Relaxed structures from a DFT study of La on Nb's site in LiNbO3 (R3c)

They can include metastable forms and reference structures, such as a clean host or a free molecule. Learned potentials proposed many of the starting structures, and made any amorphous part.

A periodic cell (LaLi16Nb15O48, charge -2), relaxed in r2SCAN:
80
Lattice="-5.1376 -8.8986 0 -10.2753 0 0 -5.1376 -2.9662 -9.2559" pbc="T T T"
Li -15.429 -11.84 -9.25
Li -12.855 -7.443 -9.254
Li -5.137 -2.966 -9.187
Nb -17.952 -10.364 -8.556
Nb -12.873 -10.365 -8.553
Nb -15.409 -5.966 -8.552
Nb -10.273 -5.93 -8.544
O -9.367 -10.432 -7.791
O -14.62 -4.474 -7.786
O -6.832 -2.895 -7.79
O -14.539 -10.541 -7.672
O -17.27 -8.836 -7.67
O -12.172 -8.806 -7.685
O -14.434 -7.326 -7.666
O -9.299 -7.313 -7.681
O -11.96 -6.095 -7.684
O -6.84 -6.139 -7.689
O -9.569 -4.396 -7.679
O -11.816 -2.853 -7.685
Li -15.413 -8.904 -6.926
Li -10.315 -8.879 -6.935
Li -7.7 -4.497 -6.942
Li -12.798 -4.432 -6.931
Nb -12.827 -7.383 -6.217
Nb -7.744 -7.412 -6.22
Nb -10.262 -2.998 -6.217
La -5.132 -2.968 -6.045
O -8.707 -8.823 -5.378
O -13.565 -5.845 -5.379
O -8.564 -3.125 -5.369
O -16.054 -10.331 -5.334
O -11.183 -9.955 -5.319
O -13.853 -8.737 -5.332
O -16.341 -7.627 -5.326
O -11.182 -7.44 -5.331
O -8.521 -5.961 -5.338
O -6.344 -4.701 -5.323
O -11.128 -4.403 -5.34
O -13.299 -3.133 -5.316
Li -17.91 -10.346 -4.591
Li -12.908 -10.333 -4.591
Li -15.43 -6.009 -4.588
Li -10.274 -5.935 -4.528
Nb -15.412 -8.897 -3.925
Nb -10.335 -8.928 -3.931
Nb -7.65 -4.485 -3.935
Nb -12.837 -4.382 -3.932
O -6.824 -9.094 -3.05
O -9.59 -7.344 -3.066
O -11.839 -5.821 -3.066
O -9.396 -4.641 -3.069
O -4.275 -4.59 -3.095
O -6.975 -2.904 -3.084
O -4.165 -1.41 -3.093
O -14.734 -7.345 -3.048
O -9.272 -1.364 -3.046
O -11.961 -9.024 -2.933
O -6.757 -5.844 -2.935
O -12.106 -2.938 -2.925
Li -12.832 -7.366 -2.282
Li -7.756 -7.43 -2.284
Li -10.235 -3.007 -2.282
Li -5.136 -2.969 -2.262
Nb -10.278 -5.935 -1.681
Nb -5.139 -5.937 -1.599
Nb -7.711 -1.48 -1.598
Nb -2.564 -1.48 -1.597
O -8.433 -8.831 -0.78
O -11.281 -7.289 -0.757
O -13.705 -6.083 -0.782
O -8.602 -6.131 -0.756
O -10.941 -4.389 -0.754
O -8.693 -2.891 -0.785
O -13.548 -8.868 -0.711
O -6.1 -7.297 -0.718
O -5.816 -4.382 -0.728
O -3.576 -2.847 -0.728
O -6.029 -1.67 -0.72
O -11.184 -1.634 -0.71
Li -12.814 -4.448 0.001

A periodic cell (LaLi16Nb15O48, atomic moments summing to 1.7 μB), relaxed in r2SCAN:
80
Lattice="-5.1376 -8.8986 0 -10.2753 0 0 -5.1376 -2.9662 -9.2559" pbc="T T T"
Li -12.843 -7.419 -9.227
Li -5.156 -3.011 -9.159
Nb -17.999 -10.384 -8.56
Nb -15.394 -5.972 -8.584
Nb -12.832 -10.362 -8.543
Nb -10.273 -5.939 -8.536
O -14.651 -4.461 -7.785
O -14.531 -10.539 -7.662
O -9.365 -10.463 -7.703
O -17.262 -8.844 -7.674
O -12.17 -8.822 -7.66
O -14.416 -7.315 -7.674
O -9.298 -7.299 -7.655
O -6.836 -6.156 -7.745
O -11.968 -6.107 -7.687
O -9.604 -4.397 -7.653
O -6.808 -2.897 -7.74
O -11.817 -2.835 -7.716
Li -7.734 -4.513 -7.037
Li -12.802 -4.446 -7.009
Li -15.372 -8.885 -6.936
Li -10.305 -8.881 -6.907
Nb -7.657 -7.475 -6.293
Nb -10.238 -2.905 -6.266
Nb -12.837 -7.367 -6.209
La -5.153 -3.015 -6.026
O -8.681 -8.754 -5.366
O -8.384 -5.881 -5.36
O -13.595 -5.833 -5.363
O -6.46 -4.8 -5.403
O -11.279 -4.303 -5.353
O -13.21 -3.147 -5.406
O -16.064 -10.297 -5.347
O -11.116 -9.983 -5.335
O -13.838 -8.737 -5.329
O -16.301 -7.627 -5.346
O -11.177 -7.428 -5.331
O -8.61 -3.129 -5.34
Li -17.902 -10.307 -4.574
Li -12.887 -10.315 -4.594
Li -15.428 -6.044 -4.569
Li -10.283 -5.925 -4.526
Nb -15.394 -8.897 -3.907
Nb -10.334 -8.906 -3.937
Nb -12.827 -4.476 -3.843
Nb -7.756 -4.458 -3.834
O -4.327 -4.559 -3.15
O -6.81 -9.095 -3.05
O -9.584 -7.303 -3.082
O -9.469 -4.616 -3.082
O -6.956 -2.898 -3.12
O -9.26 -1.367 -3.05
O -4.144 -1.396 -3.124
O -14.751 -7.321 -3.047
O -11.864 -5.866 -3.041
O -11.955 -9.029 -2.947
O -6.787 -5.816 -2.933
O -12.151 -2.961 -2.945
Li -12.862 -7.403 -2.276
Li -7.753 -7.442 -2.319
Li -10.285 -2.983 -2.27
Li -5.134 -2.945 -2.24
Nb -10.261 -5.986 -1.616
Nb -5.157 -5.936 -1.589
Nb -7.709 -1.471 -1.598
Nb -2.579 -1.468 -1.597
O -8.424 -8.826 -0.76
O -13.721 -6.085 -0.77
O -10.941 -4.409 -0.773
O -8.688 -2.891 -0.8
O -13.554 -8.858 -0.708
O -11.275 -7.311 -0.743
O -6.102 -7.297 -0.697
O -8.589 -6.118 -0.731
O -5.819 -4.384 -0.725
O -3.592 -2.838 -0.735
O -11.186 -1.655 -0.738
O -6.036 -1.674 -0.729
Li -12.813 -4.421 -0.04
Li -5.16 -0.003 -0.001

A periodic cell (LaLi16Nb15O48, charge +4), relaxed in r2SCAN:
80
Lattice="-5.1376 -8.8986 0 -10.2753 0 0 -5.1376 -2.9662 -9.2559" pbc="T T T"
Li -12.815 -7.429 -9.171
Li -5.216 -3.136 -9.172
Nb -17.931 -10.206 -8.954
Nb -15.378 -6.014 -8.598
Nb -10.28 -5.971 -8.534
Nb -12.84 -10.399 -8.448
O -6.834 -6.19 -7.787
O -14.722 -4.473 -7.762
O -17.202 -8.916 -7.688
O -14.425 -7.348 -7.659
O -11.981 -6.181 -7.727
O -6.755 -2.905 -7.662
O -14.544 -10.633 -7.61
O -12.173 -8.849 -7.58
O -9.278 -7.265 -7.602
O -9.732 -4.35 -7.62
O -9.08 -10.578 -7.381
O -12.181 -2.801 -7.381
Li -7.773 -4.553 -7.317
Li -12.871 -4.631 -7.158
Li -15.311 -8.959 -6.901
Li -10.325 -8.838 -6.769
O -13.193 -2.234 -6.469
Nb -7.557 -7.597 -6.393
Nb -12.854 -7.368 -6.222
Nb -10.192 -2.985 -6.122
La -5.231 -3.235 -5.892
O -13.566 -5.678 -5.469
O -16.271 -7.65 -5.353
O -8.042 -5.727 -5.443
O -6.745 -4.996 -5.401
O -16.04 -10.326 -5.301
O -11.018 -10.084 -5.308
O -13.826 -8.693 -5.272
O -8.694 -8.618 -5.312
O -11.22 -7.459 -5.299
O -11.31 -4.297 -5.27
O -8.564 -3.118 -5.196
Li -12.844 -10.248 -4.566
Li -15.359 -6.113 -4.588
Li -7.605 -10.154 -4.514
Li -10.297 -5.975 -4.545
Nb -15.396 -8.921 -3.891
Nb -10.342 -8.925 -3.925
Nb -12.781 -4.583 -3.845
Nb -7.806 -4.366 -3.702
O -4.368 -4.517 -3.35
O -9.637 -7.263 -3.062
O -12.258 -2.919 -3.119
O -4.132 -1.361 -3.097
O -6.814 -9.067 -3.043
O -14.773 -7.282 -3.04
O -9.529 -4.614 -3.027
O -6.928 -2.888 -3.008
O -9.257 -1.35 -3
O -11.968 -9.073 -2.938
O -11.967 -5.916 -2.891
O -6.858 -5.828 -2.879
Li -12.94 -7.512 -2.603
Li -7.811 -7.517 -2.357
Li -5.056 -2.963 -2.261
Li -10.365 -2.928 -2.289
Nb -5.298 -5.958 -1.655
Nb -10.177 -5.988 -1.585
Nb -2.573 -1.468 -1.629
Nb -7.704 -1.476 -1.547
O -10.97 -4.478 -0.767
O -5.767 -4.365 -0.752
O -8.676 -2.911 -0.781
O -11.18 -1.75 -0.799
O -13.591 -8.808 -0.65
O -8.32 -8.805 -0.735
O -8.567 -6.123 -0.666
O -13.727 -6.004 -0.74
O -3.617 -2.779 -0.712
O -11.165 -7.445 -0.627
O -6.03 -7.263 -0.577
O -6.074 -1.615 -0.638
Li -2.535 -4.275 -0.112
Li -4.959 -0.106 -0.019

A periodic cell (LaLi16Nb15O48, charge -1, atomic moments summing to 0.9 μB), relaxed in r2SCAN:
80
Lattice="-5.1376 -8.8986 0 -10.2753 0 0 -5.1376 -2.9662 -9.2559" pbc="T T T"
Li -12.85 -7.445 -9.25
Li -10.274 -2.962 -9.227
Li -5.175 -2.984 -9.152
Nb -12.872 -10.355 -8.566
Nb -15.388 -5.965 -8.57
Nb -17.991 -10.403 -8.529
Nb -10.282 -5.938 -8.541
O -14.66 -4.459 -7.768
O -6.829 -2.893 -7.799
O -14.532 -10.548 -7.67
O -9.375 -10.455 -7.71
O -17.265 -8.852 -7.665
O -12.171 -8.803 -7.69
O -14.426 -7.319 -7.669
O -9.296 -7.293 -7.657
O -6.838 -6.159 -7.74
O -11.965 -6.086 -7.687
O -9.583 -4.385 -7.688
O -11.826 -2.851 -7.656
Li -7.738 -4.505 -7.03
Li -15.376 -8.922 -6.936
Li -10.309 -8.871 -6.924
Li -12.845 -4.418 -6.927
Nb -7.665 -7.465 -6.278
Nb -12.816 -7.389 -6.219
Nb -10.237 -2.999 -6.213
La -5.207 -2.992 -6.012
O -8.682 -8.761 -5.365
O -13.562 -5.854 -5.377
O -6.414 -4.855 -5.397
O -8.521 -3.13 -5.371
O -16.044 -10.343 -5.329
O -11.148 -9.942 -5.328
O -13.837 -8.741 -5.331
O -16.302 -7.65 -5.346
O -11.162 -7.424 -5.345
O -8.383 -5.889 -5.349
O -11.117 -4.385 -5.315
O -13.356 -3.159 -5.335
Li -17.917 -10.36 -4.593
Li -12.9 -10.321 -4.607
Li -15.379 -6.059 -4.583
Li -10.279 -5.928 -4.515
Nb -15.402 -8.917 -3.917
Nb -10.33 -8.898 -3.928
Nb -12.838 -4.384 -3.94
Nb -7.739 -4.458 -3.839
O -6.815 -9.087 -3.057
O -9.584 -7.295 -3.092
O -4.293 -4.599 -3.119
O -6.929 -2.898 -3.122
O -4.159 -1.384 -3.102
O -14.746 -7.346 -3.047
O -11.842 -5.818 -3.05
O -9.422 -4.59 -3.047
O -12.13 -2.925 -2.951
O -9.247 -1.376 -3.049
O -11.954 -9.008 -2.932
O -6.781 -5.813 -2.927
Li -12.852 -7.356 -2.293
Li -7.761 -7.425 -2.295
Li -10.28 -2.978 -2.252
Li -5.111 -2.961 -2.245
Nb -10.318 -5.972 -1.642
Nb -5.136 -5.937 -1.597
Nb -7.702 -1.463 -1.595
Nb -2.568 -1.471 -1.6
O -8.433 -8.819 -0.79
O -13.715 -6.103 -0.756
O -8.616 -6.123 -0.757
O -10.945 -4.394 -0.765
O -8.68 -2.882 -0.788
O -13.551 -8.871 -0.686
O -11.282 -7.315 -0.726
O -6.103 -7.292 -0.721
O -5.806 -4.379 -0.725
O -3.58 -2.837 -0.737
O -6.026 -1.668 -0.729
O -11.179 -1.642 -0.73
Li -12.813 -4.431 -0.031

A periodic cell (LaLi16Nb15O48, charge +1, atomic moments summing to 0.9 μB), relaxed in r2SCAN:
80
Lattice="-5.1376 -8.8986 0 -10.2753 0 0 -5.1376 -2.9662 -9.2559" pbc="T T T"
Li -12.832 -7.426 -9.217
Li -10.277 -2.972 -9.213
Li -5.21 -3.021 -9.18
Nb -18.043 -10.482 -8.574
Nb -15.36 -5.984 -8.612
Nb -12.844 -10.344 -8.544
Nb -10.283 -5.942 -8.526
O -6.808 -6.2 -7.801
O -14.664 -4.467 -7.779
O -6.801 -2.908 -7.769
O -9.364 -10.465 -7.651
O -17.196 -8.905 -7.694
O -14.394 -7.331 -7.692
O -11.969 -6.11 -7.682
O -11.836 -2.85 -7.673
O -14.521 -10.569 -7.64
O -12.162 -8.829 -7.644
O -9.278 -7.256 -7.59
O -9.616 -4.39 -7.644
Li -7.74 -4.55 -7.28
Li -12.817 -4.457 -6.972
Li -15.296 -8.919 -6.926
Li -10.316 -8.882 -6.882
Nb -7.568 -7.621 -6.42
Nb -12.849 -7.356 -6.207
Nb -10.23 -2.932 -6.223
La -5.232 -3.082 -6.034
O -7.949 -5.698 -5.485
O -6.666 -4.955 -5.464
O -16.268 -7.644 -5.362
O -13.611 -5.821 -5.371
O -13.288 -3.113 -5.397
O -16.064 -10.32 -5.328
O -11.074 -10.001 -5.322
O -13.835 -8.736 -5.33
O -8.671 -8.676 -5.338
O -11.189 -7.432 -5.324
O -11.29 -4.312 -5.332
O -8.586 -3.119 -5.294
Li -12.875 -10.273 -4.586
Li -7.641 -10.312 -4.55
Li -15.421 -6.089 -4.54
Li -10.429 -5.92 -4.455
Nb -15.399 -8.898 -3.901
Nb -10.326 -8.891 -3.93
Nb -12.851 -4.46 -3.851
Nb -7.789 -4.388 -3.741
O -4.358 -4.555 -3.172
O -9.59 -7.249 -3.105
O -9.5 -4.595 -3.077
O -6.92 -2.849 -3.091
O -4.141 -1.365 -3.105
O -6.808 -9.083 -3.042
O -14.761 -7.311 -3.041
O -11.888 -5.853 -3.02
O -12.178 -2.947 -2.959
O -9.253 -1.361 -3.044
O -11.957 -9.013 -2.944
O -6.803 -5.776 -2.93
Li -12.88 -7.394 -2.301
Li -7.753 -7.424 -2.332
Li -10.323 -2.958 -2.269
Li -5.104 -2.929 -2.228
Nb -10.28 -6.018 -1.592
Nb -5.149 -5.932 -1.58
Nb -7.692 -1.465 -1.601
Nb -2.584 -1.451 -1.598
O -8.43 -8.816 -0.754
O -10.934 -4.415 -0.797
O -8.669 -2.898 -0.82
O -11.185 -1.667 -0.751
O -13.586 -8.85 -0.7
O -11.28 -7.341 -0.728
O -6.113 -7.285 -0.704
O -13.727 -6.079 -0.745
O -8.595 -6.119 -0.717
O -5.808 -4.373 -0.712
O -3.596 -2.821 -0.723
O -6.045 -1.653 -0.703
Li -12.793 -4.4 -0.139

A periodic cell (LaLi16Nb15O48, charge +3, atomic moments summing to 0.9 μB), relaxed in r2SCAN:
80
Lattice="-5.1376 -8.8986 0 -10.2753 0 0 -5.1376 -2.9662 -9.2559" pbc="T T T"
Li -12.797 -7.421 -9.185
Li -10.148 -3.091 -9.196
Li -5.232 -3.117 -9.189
Nb -17.713 -10.468 -8.75
Nb -15.38 -5.976 -8.602
Nb -12.82 -10.371 -8.481
Nb -10.257 -5.978 -8.538
O -6.832 -6.204 -7.785
O -17.197 -8.933 -7.68
O -14.418 -7.325 -7.675
O -11.962 -6.149 -7.718
O -14.733 -4.458 -7.728
O -11.782 -2.927 -7.713
O -6.756 -2.891 -7.687
O -14.504 -10.604 -7.617
O -12.174 -8.821 -7.599
O -9.276 -7.317 -7.629
O -9.601 -4.431 -7.631
O -9.164 -10.572 -7.303
Li -7.737 -4.547 -7.313
Li -12.806 -4.522 -7.162
Li -15.283 -8.942 -6.881
Li -10.379 -8.764 -6.76
Nb -7.567 -7.6 -6.407
Nb -12.878 -7.326 -6.226
Nb -10.225 -2.984 -6.188
O -13.529 -2.022 -6.236
La -5.354 -3.207 -5.862
O -13.616 -5.671 -5.454
O -16.274 -7.667 -5.364
O -8.066 -5.777 -5.398
O -6.8 -5.026 -5.421
O -16.039 -10.336 -5.32
O -11.054 -10.031 -5.297
O -13.835 -8.691 -5.309
O -8.711 -8.582 -5.302
O -11.236 -7.424 -5.311
O -11.37 -4.288 -5.337
O -8.589 -3.153 -5.244
Li -12.891 -10.269 -4.593
Li -10.31 -5.932 -4.576
Li -7.614 -10.152 -4.503
Li -15.42 -6.106 -4.528
Nb -15.392 -8.914 -3.896
Nb -10.367 -8.885 -3.905
Nb -12.787 -4.577 -3.857
Nb -7.802 -4.409 -3.682
O -4.355 -4.538 -3.292
O -12.268 -2.895 -3.154
O -9.615 -7.229 -3.094
O -6.92 -2.873 -3.082
O -4.159 -1.34 -3.094
O -6.806 -9.076 -3.047
O -14.769 -7.3 -3.044
O -9.554 -4.587 -3.046
O -9.245 -1.357 -3.02
O -11.988 -9.02 -2.915
O -11.956 -5.894 -2.914
O -6.816 -5.793 -2.874
Li -7.751 -7.477 -2.354
Li -12.95 -7.448 -2.379
Li -10.376 -2.905 -2.318
Li -5.088 -2.973 -2.247
Nb -5.147 -5.979 -1.558
Nb -10.166 -5.943 -1.614
Nb -7.697 -1.479 -1.567
Nb -2.6 -1.472 -1.627
O -10.969 -4.462 -0.768
O -8.678 -2.912 -0.795
O -11.187 -1.734 -0.8
O -8.36 -8.828 -0.736
O -11.154 -7.421 -0.729
O -13.72 -6.168 -0.679
O -8.567 -6.105 -0.681
O -5.775 -4.391 -0.739
O -3.589 -2.844 -0.745
O -6.039 -1.675 -0.704
O -13.58 -8.868 -0.605
O -6.06 -7.3 -0.617
Li -12.828 -4.415 -0.112

A periodic cell (LaLi38Nb37O114, charge -2), relaxed in r2SCAN:
190
Lattice="7.7065 10.3818 4.6279 12.8441 -1.4831 -4.6279 -5.1376 11.8649 -4.6279" pbc="T T T"
Li 7.706 10.383 -9.178
O 8.476 8.886 -7.746
O 6.027 10.463 -7.747
O 8.616 11.795 -7.747
Li 5.125 8.86 -6.934
Li 10.317 8.903 -6.93
Li 7.682 13.38 -6.932
Nb 10.265 5.942 -6.225
Nb 2.582 10.385 -6.225
Nb 10.272 14.818 -6.225
La 7.707 10.383 -5.984
O 12.165 3.016 -5.354
O 11.944 5.742 -5.356
O 1.569 9.033 -5.356
O -0.902 10.204 -5.355
O 9.607 16.372 -5.356
O 11.857 17.926 -5.354
O 9.269 4.575 -5.348
O 6.77 5.725 -5.347
O 4.277 7.384 -5.313
O 9.588 7.47 -5.342
O 6.472 8.634 -5.309
O 12.016 8.911 -5.314
O 4.242 10.21 -5.34
O 9.838 10.19 -5.306
O 1.896 11.933 -5.349
O 12.208 11.9 -5.347
O 6.809 12.324 -5.308
O 4.142 13.521 -5.347
O 9.289 13.469 -5.341
O 11.955 14.639 -5.349
O 6.825 14.851 -5.313
Li 10.28 2.976 -4.598
Li 7.694 7.325 -4.589
Li 2.503 7.42 -4.572
Li 12.874 7.358 -4.572
Li 0.007 11.856 -4.598
Li 5.064 11.921 -4.592
Li 10.359 11.905 -4.593
Li 12.833 16.313 -4.598
Li 7.743 16.369 -4.572
Nb 10.266 0.008 -3.908
Nb 7.697 4.441 -3.913
Nb 12.867 4.455 -3.926
Nb 5.17 8.845 -3.911
Nb -0.007 8.875 -3.927
Nb 10.305 8.955 -3.911
Nb 7.643 13.346 -3.912
Nb 12.855 13.344 -3.914
Nb -2.558 13.351 -3.908
Nb 2.566 13.359 -3.914
Nb 10.258 17.814 -3.926
Nb 15.41 17.785 -3.908
O 11.172 4.289 -3.062
O 8.374 6.012 -3.054
O 8.583 8.752 -3.089
O 0.696 10.427 -3.062
O 5.857 10.436 -3.088
O 3.589 11.989 -3.054
O 8.679 11.957 -3.089
O 11.157 13.144 -3.054
O 11.251 16.43 -3.062
O 8.573 -0.157 -3.04
O 5.842 1.546 -3.032
O 10.946 1.58 -3.044
O 3.564 3.073 -3.043
O 8.688 3.106 -3.035
O 13.848 3.083 -3.043
O 6.019 4.276 -3.034
O 3.244 5.944 -3.007
O 13.561 5.979 -3.041
O 0.967 7.514 -3.041
O 11.342 7.511 -3.046
O -1.686 8.712 -3.043
O 3.402 8.669 -3.046
O 13.78 8.737 -3.007
O 16.107 10.448 -3.043
O -1.535 11.977 -3.044
O 13.839 11.973 -3.034
O 0.915 13.17 -3.035
O 16.29 13.185 -3.033
O -1.854 14.9 -3.039
O 3.262 14.896 -3.034
O 13.516 14.869 -3.034
O 8.375 14.965 -3.046
O 0.987 16.414 -3.033
O 16.399 16.402 -3.04
O 6.095 16.465 -3.008
O 3.448 17.624 -3.043
O 13.709 17.587 -3.044
O 8.592 17.653 -3.041
O 10.957 19.35 -3.042
O 6.066 7.497 -2.91
O 11.027 10.401 -2.907
O 6.029 13.246 -2.909
Li 7.725 1.5 -2.284
Li 0.003 5.921 -2.292
Li 5.12 5.903 -2.253
Li 15.422 5.94 -2.292
Li 10.283 5.954 -2.323
Li 2.584 10.365 -2.323
Li 7.707 10.382 -2.253
Li 12.879 10.381 -2.252
Li 0.006 14.806 -2.285
Li 10.254 14.826 -2.323
Li 15.389 14.838 -2.284
Li 5.121 14.861 -2.252
Li 7.696 19.284 -2.292
Nb 0.021 2.964 -1.593
Nb 5.14 2.963 -1.601
Nb 10.32 2.997 -1.585
Nb 2.589 7.44 -1.615
Nb 7.7 7.409 -1.596
Nb 12.813 7.42 -1.615
Nb 17.973 7.434 -1.593
Nb 0.005 11.81 -1.586
Nb 5.136 11.873 -1.596
Nb 10.284 11.862 -1.596
Nb 15.414 11.867 -1.601
Nb 2.566 16.313 -1.601
Nb 7.718 16.284 -1.615
Nb 12.795 16.336 -1.585
Nb 5.125 20.746 -1.593
O 1.715 2.803 -0.76
O 17.267 8.982 -0.76
O 4.138 19.36 -0.76
O 1.892 0.053 -0.727
O 4.165 1.592 -0.744
O 6.815 2.8 -0.715
O 4.466 4.512 -0.722
O 9.57 4.548 -0.748
O 1.566 6.057 -0.739
O 6.747 6.051 -0.684
O 11.855 6.058 -0.707
O 4.243 7.221 -0.705
O 14.522 7.227 -0.739
O 9.394 7.268 -0.744
O 1.888 8.951 -0.707
O 7.03 8.962 -0.723
O 12.176 8.962 -0.704
O 4.166 10.478 -0.744
O 9.274 10.506 -0.723
O 14.41 10.511 -0.723
O 19.559 10.511 -0.728
O 1.723 11.686 -0.748
O 6.815 11.678 -0.722
O 11.937 11.718 -0.683
O 17.089 11.711 -0.744
O 4.436 13.378 -0.684
O 9.56 13.401 -0.744
O 14.72 13.401 -0.716
O 1.585 14.946 -0.716
O 11.827 14.912 -0.748
O 6.701 14.962 -0.705
O 4.244 16.124 -0.723
O 9.377 16.137 -0.707
O 1.865 17.843 -0.744
O 7.032 17.862 -0.739
O 1.668 20.582 -0.727
Li 7.717 4.448 0.023
Li 2.577 4.464 0.009
Li 5.143 8.888 0.021
Li 10.283 8.91 0.021
Li 15.397 8.899 0.009
Li 2.562 13.34 0.023
Li 7.694 13.35 0.021
Li 12.841 13.359 0.023
Li 5.146 17.784 0.009
Nb 5.14 5.931 0.733
Nb 10.262 5.937 0.704
Nb 2.579 10.39 0.705
Nb 7.706 10.382 0.721
Nb 12.843 10.385 0.733
Nb 5.134 14.829 0.733
Nb 10.277 14.817 0.705
O 3.468 5.762 1.597
O 5.828 7.475 1.592
O 10.953 7.487 1.573
O 3.577 9.018 1.572
O 8.691 9.014 1.589
O 13.827 9.021 1.597
O 6.029 10.213 1.589
O 11.163 10.208 1.592
O 8.399 11.918 1.59
O 6.129 13.463 1.592
O 8.59 14.64 1.573
O 5.825 16.362 1.597
Li 7.7 7.412 2.34
Li 5.139 11.872 2.34
Li 10.282 11.861 2.34

A periodic cell (LaLi38Nb37O114, atomic moments summing to 1.7 μB), relaxed in r2SCAN:
190
Lattice="7.7065 10.3818 4.6279 12.8441 -1.4831 -4.6279 -5.1376 11.8649 -4.6279" pbc="T T T"
Li 7.704 10.371 -9.171
O 8.469 8.893 -7.748
O 6.047 10.472 -7.707
O 8.619 11.764 -7.689
Li 5.103 8.859 -7.02
Li 10.33 8.903 -7.019
Li 7.685 13.358 -6.911
Nb 10.257 5.959 -6.212
Nb 2.585 10.393 -6.212
Nb 10.268 14.837 -6.213
La 7.707 10.327 -5.982
O 6.818 5.725 -5.364
O 6.378 8.548 -5.39
O -0.908 10.209 -5.355
O 9.934 10.19 -5.393
O 12.186 11.963 -5.366
O 12.161 3.033 -5.35
O 9.279 4.58 -5.338
O 11.937 5.767 -5.341
O 4.449 7.48 -5.348
O 9.559 7.492 -5.34
O 1.579 9.039 -5.338
O 11.835 9.05 -5.349
O 4.246 10.233 -5.313
O 1.884 11.941 -5.342
O 6.858 12.267 -5.316
O 4.139 13.513 -5.337
O 9.293 13.485 -5.329
O 11.953 14.677 -5.34
O 6.818 14.825 -5.304
O 9.602 16.398 -5.35
O 11.847 17.945 -5.35
Li 10.277 2.975 -4.6
Li 7.695 7.296 -4.567
Li 2.51 7.418 -4.56
Li 12.852 7.381 -4.566
Li -0.02 11.874 -4.647
Li 5.089 11.936 -4.589
Li 10.36 11.951 -4.568
Li 12.845 16.349 -4.643
Li 7.737 16.367 -4.572
Nb 10.271 0.011 -3.892
Nb 7.709 4.429 -3.901
Nb 12.838 4.454 -3.902
Nb -0.014 8.882 -3.928
Nb 7.651 13.34 -3.914
Nb 12.857 13.348 -3.929
Nb -2.585 13.384 -3.922
Nb 2.59 13.373 -3.939
Nb 10.269 17.809 -3.907
Nb 15.432 17.78 -3.938
Nb 5.079 8.907 -3.824
Nb 10.299 8.886 -3.833
O 8.518 8.811 -3.171
O 3.565 3.115 -3.054
O 8.356 6.032 -3.059
O 5.882 10.455 -3.1
O -1.533 12.008 -3.1
O 8.701 11.952 -3.106
O 11.172 13.158 -3.052
O 3.448 17.631 -3.056
O 13.716 17.584 -3.1
O 8.58 -0.154 -3.028
O 5.829 1.56 -3.037
O 10.946 1.58 -3.031
O 8.687 3.095 -3.021
O 13.825 3.096 -3.022
O 6.021 4.296 -3.043
O 11.147 4.292 -3.046
O 3.234 6.015 -3.043
O 13.541 5.987 -3.031
O 0.964 7.526 -3.029
O 11.295 7.487 -3.042
O -1.688 8.714 -3.04
O 3.37 8.732 -3.033
O 13.732 8.722 -3.046
O 0.665 10.436 -3.031
O 16.078 10.449 -3.047
O 3.572 11.999 -3.046
O 13.831 11.992 -3.041
O 0.9 13.2 -3.038
O 16.295 13.182 -3.03
O -1.874 14.923 -3.041
O 3.26 14.903 -3.04
O 13.546 14.889 -3.033
O 8.369 14.955 -3.041
O 0.984 16.441 -3.043
O 11.256 16.448 -3.03
O 16.405 16.408 -3.042
O 6.098 16.478 -3.012
O 8.591 17.657 -3.041
O 10.95 19.36 -3.03
O 6.043 7.542 -2.925
O 10.992 10.39 -2.92
O 6.02 13.235 -2.931
Li 7.709 1.497 -2.291
Li -0.013 5.929 -2.288
Li 5.1 5.921 -2.283
Li 10.254 5.935 -2.294
Li 15.419 5.942 -2.284
Li 2.536 10.39 -2.316
Li 12.869 10.381 -2.266
Li 10.253 14.841 -2.325
Li 15.439 14.823 -2.286
Li -0.006 14.872 -2.311
Li 5.129 14.874 -2.262
Li 7.694 19.293 -2.294
Li 7.705 10.413 -2.23
Nb 0.016 11.933 -1.671
Nb 12.891 16.282 -1.65
Nb -0.004 2.97 -1.593
Nb 5.137 2.985 -1.605
Nb 10.319 3.002 -1.579
Nb 2.542 7.415 -1.581
Nb 7.68 7.417 -1.595
Nb 12.858 7.425 -1.586
Nb 17.979 7.444 -1.592
Nb 5.122 11.905 -1.585
Nb 10.278 11.88 -1.59
Nb 15.417 11.87 -1.594
Nb 2.573 16.325 -1.612
Nb 7.713 16.295 -1.618
Nb 5.125 20.773 -1.603
O 4.15 1.625 -0.756
O 9.57 4.554 -0.752
O 9.384 7.29 -0.767
O 1.872 17.858 -0.764
O 4.14 19.375 -0.77
O 1.882 0.07 -0.73
O 1.693 2.813 -0.748
O 6.812 2.81 -0.718
O 4.459 4.539 -0.733
O 1.56 6.046 -0.716
O 6.735 6.075 -0.691
O 11.856 6.072 -0.712
O 4.221 7.25 -0.715
O 14.532 7.261 -0.721
O 1.856 8.96 -0.717
O 7.026 8.984 -0.735
O 12.173 8.968 -0.717
O 17.28 8.988 -0.741
O 4.137 10.499 -0.745
O 9.264 10.528 -0.725
O 14.408 10.514 -0.724
O 19.56 10.519 -0.709
O 1.651 11.692 -0.744
O 6.804 11.696 -0.728
O 11.935 11.724 -0.697
O 17.086 11.704 -0.734
O 4.423 13.395 -0.681
O 9.577 13.431 -0.743
O 14.724 13.411 -0.713
O 1.58 14.961 -0.724
O 6.699 14.971 -0.705
O 11.852 14.986 -0.741
O 4.243 16.133 -0.722
O 9.385 16.157 -0.721
O 7.035 17.872 -0.736
O 1.671 20.597 -0.734
Li 2.576 4.459 0.023
Li 7.709 4.466 0.017
Li 5.136 8.907 0.023
Li 10.276 8.925 0.024
Li 15.413 8.921 0.029
Li 2.555 13.355 0.037
Li 7.692 13.36 0.021
Li 12.84 13.37 0.03
Li 5.152 17.798 0.002
Nb 5.12 5.945 0.729
Nb 10.268 5.953 0.702
Nb 2.569 10.383 0.702
Nb 7.694 10.397 0.723
Nb 12.845 10.393 0.731
Nb 5.137 14.854 0.738
Nb 10.26 14.85 0.707
O 3.451 5.774 1.596
O 5.809 7.495 1.58
O 10.947 7.503 1.566
O 3.552 9.031 1.582
O 8.683 9.032 1.584
O 13.828 9.037 1.61
O 6.012 10.227 1.583
O 11.158 10.219 1.586
O 8.387 11.941 1.586
O 6.126 13.477 1.597
O 8.593 14.667 1.583
O 5.821 16.378 1.611
Li 7.694 7.424 2.316
Li 5.122 11.878 2.338
Li 10.278 11.884 2.325
